Relaxed structures: Sr2PdCuAs4

The outermost plane of Pd on both faces of a (110) film of Sr2PdCuAs4 was replaced by Co, Ni or Pt. The film has 40 atoms in its cell. They relaxed, at the in-plane lattice that an earlier step gave it.

A (110) film of Sr2PdCuAs4, about 8 Å thick (on the ordered crystal's own axes), relaxed in PBEsol:
40
Lattice="16.6244 0 0 0 6.3597 0 0 0 19.351" pbc="T T F"
As 2.243 1.525 6.381
As 9.548 4.697 6.407
As 14.167 1.06 6.717
Sr 8.301 1.381 6.683
Sr 3.528 4.599 6.691
As 14.197 4.914 6.715
Pd 4.594 1.345 6.761
Cu 7.316 4.495 6.805
As 5.934 2.975 7.958
As 10.598 3.091 7.972
As 6.007 6.118 7.96
As 1.284 6.329 8.016
Pd 13.13 3.003 8.122
Sr 16.607 2.962 8.061
Sr 11.698 6.113 8.244
Cu 15.586 6.171 8.234
Sr 3.585 1.376 9.675
Cu 7.018 1.376 9.675
As 9.465 1.376 9.675
As 14.312 1.376 9.675
As 2.309 4.556 9.675
Pd 4.922 4.556 9.675
Sr 8.293 4.556 9.675
As 14.374 4.556 9.675
Cu 15.586 2.94 11.117
Sr 11.698 2.999 11.107
Pd 13.13 6.108 11.229
As 1.284 2.782 11.335
Sr 16.607 6.15 11.29
As 6.007 2.994 11.391
As 10.598 6.021 11.379
As 5.934 6.136 11.393
Cu 7.316 4.616 12.546
Pd 4.594 1.407 12.589
As 14.167 1.692 12.634
As 14.197 4.197 12.636
Sr 8.301 1.37 12.668
Sr 3.528 4.512 12.66
As 9.548 4.414 12.944
As 2.243 1.226 12.969

A (110) film of Sr2PdCuAs4, about 8 Å thick (on the ordered crystal's own axes), with Co for the outermost Pd, relaxed in PBEsol:
40
Lattice="16.6244 0 0 0 6.3597 0 0 0 19.5852" pbc="T T F"
As 9.48 4.705 6.545
As 2.563 1.502 6.634
Sr 8.279 1.403 6.77
Sr 3.52 4.632 6.787
As 14.15 1.042 6.862
Cu 7.232 4.537 6.909
As 14.192 4.891 6.856
Co 4.739 1.389 7.045
As 5.888 2.968 8.051
As 10.563 3.089 8.074
As 5.911 6.151 8.056
As 1.305 6.312 8.138
Sr 0.009 2.942 8.171
Pd 13.11 3.018 8.277
Cu 15.605 6.175 8.346
Sr 11.665 6.113 8.357
Sr 3.57 1.376 9.793
Cu 7.004 1.376 9.793
As 9.396 1.376 9.793
As 14.301 1.376 9.793
As 2.309 4.556 9.793
Pd 4.874 4.556 9.793
Sr 8.228 4.556 9.793
As 14.399 4.556 9.793
Cu 15.605 2.936 11.239
Sr 11.665 2.998 11.228
Pd 13.11 6.093 11.309
As 1.305 2.799 11.447
Sr 0.009 6.169 11.414
As 5.911 2.96 11.53
As 10.563 6.023 11.511
As 5.888 6.143 11.534
Co 4.739 1.363 12.54
As 14.15 1.71 12.723
As 14.192 4.22 12.729
Cu 7.232 4.574 12.677
Sr 8.279 1.349 12.815
Sr 3.52 4.479 12.798
As 2.563 1.25 12.952
As 9.48 4.406 13.04

A (110) film of Sr2PdCuAs4, about 8 Å thick (on the ordered crystal's own axes), with Ni for the outermost Pd, relaxed in PBEsol:
40
Lattice="16.6244 0 0 0 6.3597 0 0 0 19.5852" pbc="T T F"
As 2.454 1.511 6.609
As 9.498 4.704 6.551
As 14.163 1.05 6.846
Sr 8.289 1.402 6.8
Sr 3.547 4.629 6.811
As 14.2 4.899 6.846
Cu 7.252 4.533 6.926
Ni 4.646 1.383 7.054
As 5.896 2.964 8.044
As 10.579 3.094 8.092
As 5.942 6.173 8.058
As 1.293 6.302 8.126
Sr 0.005 2.947 8.164
Pd 13.12 3.009 8.254
Sr 11.683 6.111 8.357
Cu 15.596 6.173 8.352
Sr 3.562 1.376 9.793
Cu 7.003 1.376 9.793
As 9.441 1.376 9.793
As 14.31 1.376 9.793
As 2.312 4.556 9.793
Pd 4.914 4.556 9.793
Sr 8.244 4.556 9.793
As 14.388 4.556 9.793
Cu 15.596 2.938 11.233
Sr 11.683 3 11.228
Pd 13.12 6.103 11.331
Sr 0.005 6.165 11.421
As 1.293 2.809 11.46
As 5.942 2.938 11.528
As 10.579 6.018 11.493
As 5.896 6.147 11.541
Ni 4.646 1.368 12.531
As 14.163 1.702 12.74
As 14.2 4.212 12.739
Cu 7.252 4.578 12.66
Sr 8.289 1.35 12.785
Sr 3.547 4.482 12.775
As 2.454 1.241 12.976
As 9.498 4.407 13.034

A (110) film of Sr2PdCuAs4, about 8 Å thick (on the ordered crystal's own axes), with Pt for the outermost Pd, relaxed in PBEsol:
40
Lattice="16.6244 0 0 0 6.3597 0 0 0 19.5852" pbc="T T F"
As 2.226 1.507 6.421
As 9.547 4.697 6.522
As 14.168 1.057 6.829
Sr 8.31 1.383 6.786
Sr 3.545 4.601 6.802
As 14.196 4.91 6.831
Pt 4.528 1.341 6.944
Cu 7.313 4.485 6.914
As 5.937 2.963 8.084
As 10.604 3.091 8.089
As 6.03 6.136 8.074
As 1.278 6.318 8.132
Pd 13.134 2.995 8.232
Sr 16.608 2.964 8.183
Cu 15.585 6.168 8.348
Sr 11.703 6.107 8.36
Sr 3.545 1.376 9.793
Cu 7.054 1.376 9.793
As 9.489 1.376 9.793
As 14.315 1.376 9.793
As 2.316 4.556 9.793
Pd 4.937 4.556 9.793
Sr 8.304 4.556 9.793
As 14.368 4.556 9.793
Cu 15.585 2.944 11.237
Sr 11.703 3.005 11.225
Pd 13.134 6.117 11.353
Sr 16.608 6.148 11.403
As 1.278 2.793 11.453
As 6.03 2.975 11.511
As 10.604 6.02 11.496
As 5.937 6.149 11.501
Pt 4.528 1.411 12.642
Cu 7.313 4.627 12.671
Sr 8.31 1.369 12.8
As 14.168 1.694 12.757
As 14.196 4.202 12.755
Sr 3.545 4.511 12.783
As 9.547 4.415 13.063
As 2.226 1.245 13.164
